Computed properties of RhNiSb (P4/nmm)

The starting structure is a calculated one from the Alexandria database (agm005700979).

Our DFT code relaxed the cell in r2SCAN, with our DFT code's soft PAW datasets, plane waves to 500 eV, Gaussian smearing of 0.1 eV. A copy was also relaxed with the hybrid HSE06 (our DFT code).

Computing times, on virtual CPUs of a shared Intel Xeon server
Method | k-points | One run
r2SCAN (our DFT code) | 9×9×5 | 1.7 min on 1 CPU
r2SCAN+rVV10 (our DFT code) | 9×9×5 | 63 s on 1 CPU
HSE06 (our DFT code) | 7×7×4 | 2.5 min on 2 CPUs
HSEsol (our DFT code) | 7×7×4 | 2.4 min on 2 CPUs
PBEsol+DMFT (w2dynamics) | 12×12×8 | not given
One run is the wall time to compute the 6-atom cell from scratch, at fixed geometry with those k-points, plus any analysis of its bands, orbitals and charges, which differs between methods. DMFT's k-points and times are for primitive cells, which can have fewer atoms, and one run covers its bands and all the iterations of its loop.

The properties listed below are for a state with no moment on Ni. The plasma energy is the unscreened one, from the bands' slopes on the Fermi surface, which was sampled on a fine grid of its own, and not on the k-mesh. It is not the plasmon's energy, which is shifted by transitions between bands. Among metals that have been measured, Drude fits to optical data mostly come within 10% of such values for simple and noble metals. They are up to about 40% lower for transition metals and their compounds, and lower still for strongly correlated ones. The mean over directions is a root mean square. The resistivity is only the part that phonons cause in a perfect, ordered crystal, by the Boltzmann equation with harmonic phonons and no thermal expansion. In tests, half of 74 compounds measured 1.1 to 2 times r2SCAN's value, or 1.2 to 2.1 times PBEsol's, in part from their defects. A quarter measured more, carbides often several times as much, and a few about a third less than was computed. The mean over directions is the inverse of the mean conductivity, and is near a polycrystal's value. HSE06 tends to make a metal's bands too wide and its moments too large, so a GGA is often nearer to measurement.

The crystal is tetragonal (P4/nmm). Its primitive cell in extended XYZ format, in Å:
6
Lattice="3.7519 0 0 0 3.7519 0 0 0 6.5108" pbc="T T T"
Ni 0 0 0
Ni 1.876 1.876 0
Rh 1.876 0 2.283
Rh 0 1.876 4.227
Sb 1.876 0 4.837
Sb 0 1.876 1.674

At 0 K, r2SCAN finds no imaginary vibration in a supercell of 192 atoms.

Property | Method and value
Formation energy (eV/atom) | r2SCAN gives −0.292, HSE06 gives −0.485
Volume per atom (Å³) | r2SCAN gives 15.28, HSE06 gives 15.00
Resistivity from phonons at 300 K (mean over directions), in μΩ cm | r2SCAN gives 13.0
Drude plasma energy (mean over directions), in eV | r2SCAN gives 3.29

It has no band gap in r2SCAN, and the states at the Fermi level are mainly Ni d and Rh d. It has none in HSE06 or HSEsol either. VdW-DF2 in the program VASP disagrees on the volume per atom, giving 17.25 Å³. Dynamical mean-field theory (PBEsol+DMFT in w2dynamics; U = 8.5 eV and J = 0.93 eV on Ni d; U = 4.5 eV and J = 0.67 eV on Rh d; a static U of 2 eV on Sb p) describes the paramagnet at 600 K. Such results depend on U and J, and some true Mott insulators stay metals. The paramagnet is a Fermi liquid. It has a mass enhancement of 1.2 and no large unscreened d moment.